Relaxed structures: BaPbHf2O6

In BaPbHf2O6, every Pb atom was replaced by Sr or Sn. Each began in the structure of BaPbHf2O6, and the atoms and the lattice relaxed within its symmetry.

BaSrHf2O6 (P4/mmm), unstable to distortion according to a learned potential, relaxed in PBEsol (VASP):
{"group": "P4/mmm", "cell": {"a": 4.121, "c": 8.241}, "sites": [["Ba", "1c", 0.5, 0.5, 0], ["Hf", "2g", 0, 0, 0.2528], ["O", "1a", 0, 0, 0], ["O", "1b", 0, 0, 0.5], ["O", "4i", 0, 0.5, 0.2557], ["Sr", "1d", 0.5, 0.5, 0.5]]}
